Relaxed structures: AgBC4N4

In AgBC4N4, one Ag atom in 4 was replaced by Zr, Hf or Re. All runs used one cell of 40 atoms, in which the atoms and the lattice relaxed.

AgBC4N4 (P-43m), relaxed in HSE03 (our DFT code):
{"group": "P-43m", "cell": {"a": 5.786}, "sites": [["Ag", "1a", 0, 0, 0], ["B", "1b", 0.5, 0.5, 0.5], ["C", "4e", 0.3419, 0.3419, 0.3419], ["N", "4e", 0.2275, 0.2275, 0.2275]]}

Zr substituting for Ag in AgBC4N4 (P-43m), 1 in 4, spin-polarized, relaxed in r2SCAN (our DFT code):
{"group": "I-43m", "cell": {"a": 11.433}, "sites": [["Ag", "6b", 0, 0, 0.5], ["B", "8c", 0.2459, 0.2459, 0.2459], ["C", "8c", 0.1666, 0.1666, 0.1666], ["C", "24g", 0.1673, 0.3269, 0.3269], ["N", "8c", 0.1074, 0.1074, 0.1074], ["N", "24g", 0.1108, 0.3859, 0.3859], ["Zr", "2a", 0, 0, 0]]}

Zr substituting for Ag in AgBC4N4 (P-43m), 1 in 4, spin-polarized, relaxed in PBEsol (our DFT code):
{"group": "I-43m", "cell": {"a": 11.344}, "sites": [["Ag", "6b", 0, 0, 0.5], ["B", "8c", 0.247, 0.247, 0.247], ["C", "8c", 0.1672, 0.1672, 0.1672], ["C", "24g", 0.1677, 0.3284, 0.3284], ["N", "8c", 0.1071, 0.1071, 0.1071], ["N", "24g", 0.1099, 0.3879, 0.3879], ["Zr", "2a", 0, 0, 0]]}

Zr substituting for Ag in AgBC4N4 (P-43m), 1 in 4, spin-polarized, relaxed in r2SCAN+rVV10 (our DFT code):
{"group": "I-43m", "cell": {"a": 11.388}, "sites": [["Ag", "6b", 0, 0, 0.5], ["B", "8c", 0.2464, 0.2464, 0.2464], ["C", "8c", 0.1669, 0.1669, 0.1669], ["C", "24g", 0.1675, 0.3275, 0.3275], ["N", "8c", 0.1075, 0.1075, 0.1075], ["N", "24g", 0.1106, 0.3866, 0.3866], ["Zr", "2a", 0, 0, 0]]}

Zr substituting for Ag in AgBC4N4 (P-43m), 1 in 4, spin-polarized, relaxed in HSE06 (VASP):
{"group": "I-43m", "cell": {"a": 11.497}, "sites": [["Ag", "6b", 0, 0, 0.5], ["B", "8c", 0.2451, 0.2451, 0.2451], ["C", "8c", 0.1662, 0.1662, 0.1662], ["C", "24g", 0.167, 0.3256, 0.3256], ["N", "8c", 0.1075, 0.1075, 0.1075], ["N", "24g", 0.1112, 0.3844, 0.3844], ["Zr", "2a", 0, 0, 0]]}

Hf substituting for Ag in AgBC4N4 (P-43m), 1 in 4, spin-polarized, relaxed in r2SCAN (our DFT code):
{"group": "I-43m", "cell": {"a": 11.402}, "sites": [["Ag", "6b", 0, 0, 0.5], ["B", "8c", 0.2439, 0.2439, 0.2439], ["C", "8c", 0.1645, 0.1645, 0.1645], ["C", "24g", 0.1656, 0.3254, 0.3254], ["Hf", "2a", 0, 0, 0], ["N", "8c", 0.1049, 0.1049, 0.1049], ["N", "24g", 0.1099, 0.385, 0.385]]}

Hf substituting for Ag in AgBC4N4 (P-43m), 1 in 4, spin-polarized, relaxed in PBEsol (our DFT code):
{"group": "I-43m", "cell": {"a": 11.317}, "sites": [["Ag", "6b", 0, 0, 0.5], ["B", "8c", 0.2454, 0.2454, 0.2454], ["C", "8c", 0.1655, 0.1655, 0.1655], ["C", "24g", 0.1663, 0.3272, 0.3272], ["Hf", "2a", 0, 0, 0], ["N", "8c", 0.1051, 0.1051, 0.1051], ["N", "24g", 0.109, 0.3872, 0.3872]]}

Hf substituting for Ag in AgBC4N4 (P-43m), 1 in 4, spin-polarized, relaxed in r2SCAN+rVV10 (our DFT code):
{"group": "I-43m", "cell": {"a": 11.355}, "sites": [["Ag", "6b", 0, 0, 0.5], ["B", "8c", 0.2444, 0.2444, 0.2444], ["C", "8c", 0.1649, 0.1649, 0.1649], ["C", "24g", 0.1658, 0.3261, 0.3261], ["Hf", "2a", 0, 0, 0], ["N", "8c", 0.105, 0.105, 0.105], ["N", "24g", 0.1095, 0.3857, 0.3857]]}

Re substituting for Ag in AgBC4N4 (P-43m), 1 in 4, spin-polarized, relaxed in r2SCAN (our DFT code):
{"group": "I-43m", "cell": {"a": 11.31}, "sites": [["Ag", "6b", 0, 0, 0.5], ["B", "8c", 0.239, 0.239, 0.239], ["C", "8c", 0.1588, 0.1588, 0.1588], ["C", "24g", 0.1609, 0.3215, 0.3215], ["N", "8c", 0.0989, 0.0989, 0.0989], ["N", "24g", 0.1069, 0.3825, 0.3825], ["Re", "2a", 0, 0, 0]]}

Re substituting for Ag in AgBC4N4 (P-43m), 1 in 4, spin-polarized, relaxed in PBEsol (our DFT code):
{"group": "I-43m", "cell": {"a": 11.226}, "sites": [["Ag", "6b", 0, 0, 0.5], ["B", "8c", 0.2403, 0.2403, 0.2403], ["C", "8c", 0.1596, 0.1596, 0.1596], ["C", "24g", 0.1617, 0.3232, 0.3232], ["N", "8c", 0.0989, 0.0989, 0.0989], ["N", "24g", 0.1066, 0.3849, 0.3849], ["Re", "2a", 0, 0, 0]]}

Re substituting for Ag in AgBC4N4 (P-43m), 1 in 4, spin-polarized, relaxed in r2SCAN+rVV10 (our DFT code):
{"group": "I-43m", "cell": {"a": 11.265}, "sites": [["Ag", "6b", 0, 0, 0.5], ["B", "8c", 0.2396, 0.2396, 0.2396], ["C", "8c", 0.1592, 0.1592, 0.1592], ["C", "24g", 0.1612, 0.3222, 0.3222], ["N", "8c", 0.0991, 0.0991, 0.0991], ["N", "24g", 0.1069, 0.3834, 0.3834], ["Re", "2a", 0, 0, 0]]}
